Relaxed structures: Li2NbBiO6

The Li and Nb atoms of Li2NbBiO6 were arranged in different patterns on the sites that they share. All patterns used one cell of 20 atoms with 6 of these sites, and the atoms and the lattice relaxed.

Li2NbBiO6 (R3), R3 order with 46% unlike pairs, relaxed in PBEsol (VASP):
{"group": "R3", "cell": {"a": 5.346, "c": 14.289}, "sites": [["Bi", "3a", 0, 0, 0.143], ["Li", "3a", 0, 0, 0.3613], ["Li", "3a", 0, 0, 0.6464], ["Nb", "3a", 0, 0, 0.8558], ["O", "9b", 0.0051, 0.2881, 0.7526], ["O", "9b", 0.0461, 0.7031, 0.9119]]}

Li2NbBiO6 (R3), R3 order with 54% unlike pairs, relaxed in PBEsol (VASP):
{"group": "R3", "cell": {"a": 5.341, "c": 28.897}, "sites": [["Bi", "3a", 0, 0, 0.4313], ["Bi", "3a", 0, 0, 0.9285], ["Li", "3a", 0, 0, 0.0818], ["Li", "3a", 0, 0, 0.1642], ["Li", "3a", 0, 0, 0.3262], ["Li", "3a", 0, 0, 0.8072], ["Nb", "3a", 0, 0, 0.5697], ["Nb", "3a", 0, 0, 0.6832], ["O", "9b", 0.0008, 0.6982, 0.1237], ["O", "9b", 0.0086, 0.7284, 0.6251], ["O", "9b", 0.0091, 0.3799, 0.0399], ["O", "9b", 0.0379, 0.3457, 0.5472]]}

Li2NbBiO6 (R3), R3 order with 50% unlike pairs, unstable to distortion according to a learned potential, relaxed in PBEsol (VASP):
{"group": "R3", "cell": {"a": 5.322, "c": 28.99}, "sites": [["Bi", "3a", 0, 0, 0.0642], ["Bi", "3a", 0, 0, 0.5747], ["Li", "3a", 0, 0, 0.343], ["Li", "3a", 0, 0, 0.4313], ["Li", "3a", 0, 0, 0.6815], ["Li", "3a", 0, 0, 0.7722], ["Nb", "3a", 0, 0, 0.1647], ["Nb", "3a", 0, 0, 0.9267], ["O", "9b", 0.0041, 0.3894, 0.2902], ["O", "9b", 0.0055, 0.2957, 0.1299], ["O", "9b", 0.007, 0.6369, 0.0477], ["O", "9b", 0.0107, 0.6458, 0.546]]}

Li2NbBiO6 (R3), R3 order with 23% unlike pairs, unstable to distortion according to a learned potential, relaxed in PBEsol (VASP):
{"group": "R3", "cell": {"a": 5.278, "c": 29.402}, "sites": [["Bi", "3a", 0, 0, 0.485], ["Bi", "3a", 0, 0, 0.9041], ["Li", "3a", 0, 0, 0.0884], ["Li", "3a", 0, 0, 0.1727], ["Li", "3a", 0, 0, 0.5801], ["Li", "3a", 0, 0, 0.7853], ["Nb", "3a", 0, 0, 0.3249], ["Nb", "3a", 0, 0, 0.6733], ["O", "9b", 0.0104, 0.3841, 0.0332], ["O", "9b", 0.0316, 0.6902, 0.2928], ["O", "9b", 0.0345, 0.3628, 0.2089], ["O", "9b", 0.0363, 0.672, 0.794]]}
